Relaxed structures: Sc2GeS

Films of Sc2GeS with (10-10) faces were cut to different thicknesses. Each has the bulk's composition, and bare surfaces. Indices refer to the conventional cell of the ordered crystal (R-3m). On the cubic axes of the simpler crystal in which S and Ge aren't told apart, (10-10) is of the type {211}. The in-plane lattice was held at the bulk's, and all atoms relaxed.

The (10-10) surface of Sc2GeS (R-3m), 4.3 Å film, relaxed in r2SCAN:
16
Lattice="3.7803 0 0 0 18.8849 0 0 0 16.2146" pbc="T T F"
Ge 0 12.553 6.334
Sc 1.89 10.772 6.705
S 0 2.321 6.848
S 1.89 16.9 6.994
Sc 1.89 0.558 7.19
Sc 1.89 4.021 7.442
Sc 1.89 14.309 7.419
Ge 1.89 6.842 7.489
Ge 0 5.748 8.725
Sc 0 8.569 8.773
Sc 0 17.165 8.796
Sc 0 12.032 9.025
S 0 14.575 9.22
S 1.89 10.268 9.366
Sc 0 1.818 9.51
Ge 1.89 0.037 9.881

The (10-10) surface of Sc2GeS (R-3m), 4.3 Å film, relaxed in PBEsol:
16
Lattice="3.7112 0 0 0 18.7584 0 0 0 16.2146" pbc="T T F"
Ge 0 12.378 6.435
S 0 2.306 6.77
Sc 1.856 10.55 6.818
S 1.856 16.766 6.983
Sc 1.856 0.548 7.104
Sc 1.856 4.003 7.334
Ge 1.856 6.853 7.513
Sc 1.856 14.208 7.466
Ge 0 5.652 8.701
Sc 0 17.056 8.748
Sc 0 8.503 8.88
Sc 0 11.958 9.11
S 0 14.498 9.231
Sc 0 1.955 9.396
S 1.856 10.199 9.445
Ge 1.856 0.128 9.78

The (10-10) surface of Sc2GeS (R-3m), 5.4 Å film, relaxed in r2SCAN:
20
Lattice="3.7803 0 0 0 18.8849 0 0 0 17.2861" pbc="T T F"
Ge 1.89 8.245 5.883
S 1.89 16.132 6.179
Sc 1.89 10.853 6.488
Sc 1.89 1.89 6.954
Ge 0 12.533 7.175
Sc 0 17.383 7.278
Sc 0 7.804 7.808
Sc 1.89 14.33 7.864
S 0 3.273 7.978
Ge 1.89 0 8.643
S 1.89 9.442 8.643
S 0 15.611 9.308
Sc 1.89 4.554 9.422
Sc 0 11.081 9.478
Sc 0 1.502 10.008
Ge 0 6.352 10.111
Sc 1.89 16.995 10.332
Sc 1.89 8.032 10.798
S 1.89 2.753 11.107
Ge 1.89 10.64 11.404

The (10-10) surface of Sc2GeS (R-3m), 5.4 Å film, relaxed in PBEsol:
20
Lattice="3.7112 0 0 0 18.7584 0 0 0 17.2861" pbc="T T F"
Ge 1.856 8.096 5.927
S 1.856 15.957 6.195
Sc 1.856 10.712 6.481
Sc 1.856 1.91 6.959
Ge 0 12.456 7.094
Sc 0 17.184 7.306
Sc 0 7.731 7.897
Sc 1.856 14.225 7.938
S 0 3.286 7.968
Ge 1.856 0 8.643
S 1.856 9.379 8.643
Sc 1.856 4.534 9.348
S 0 15.472 9.318
Sc 0 11.027 9.389
Sc 0 1.574 9.98
Ge 0 6.303 10.192
Sc 1.856 16.849 10.327
Sc 1.856 8.046 10.805
S 1.856 2.801 11.091
Ge 1.856 10.662 11.359

The (10-10) surface of Sc2GeS (R-3m), 6.4 Å film, relaxed in r2SCAN:
24
Lattice="3.7803 0 0 0 18.8849 0 0 0 18.3576" pbc="T T F"
S 1.89 15.484 5.853
Sc 0 16.897 6.633
Sc 1.89 2.378 6.69
Ge 1.89 7.19 6.948
Sc 1.89 10.15 7.088
Ge 0 11.937 7.443
Ge 1.89 18.881 7.578
S 0 3.578 7.735
Sc 1.89 13.88 7.984
Sc 0 8.041 8.721
S 0 15.551 8.745
Sc 1.89 5.08 8.957
Sc 0 1.215 9.401
S 1.89 9.628 9.613
Sc 1.89 17.139 9.636
Sc 0 11.3 10.373
S 1.89 2.717 10.622
Ge 0 6.299 10.78
Ge 1.89 13.243 10.915
Sc 0 15.03 11.269
Ge 0 17.99 11.41
Sc 0 3.917 11.668
Sc 1.89 8.283 11.724
S 0 9.696 12.505

The (10-10) surface of Sc2GeS (R-3m), 6.4 Å film, relaxed in PBEsol:
24
Lattice="3.7112 0 0 0 18.7584 0 0 0 18.3576" pbc="T T F"
S 1.856 15.289 5.865
Sc 0 16.731 6.61
Sc 1.856 2.446 6.651
Ge 1.856 7.103 6.971
Sc 1.856 10.007 7.129
Ge 1.856 0.018 7.467
Ge 0 11.866 7.46
S 0 3.623 7.739
Sc 1.856 13.842 8.029
Sc 0 7.903 8.782
S 0 15.494 8.75
Sc 1.856 4.924 9.041
Sc 0 1.328 9.317
S 1.856 9.517 9.607
Sc 1.856 17.108 9.576
Sc 0 11.169 10.329
S 1.856 2.629 10.619
Ge 0 6.234 10.891
Ge 1.856 13.145 10.897
Sc 0 15.004 11.228
Ge 0 17.908 11.386
Sc 0 3.807 11.707
Sc 1.856 8.28 11.747
S 0 9.722 12.492
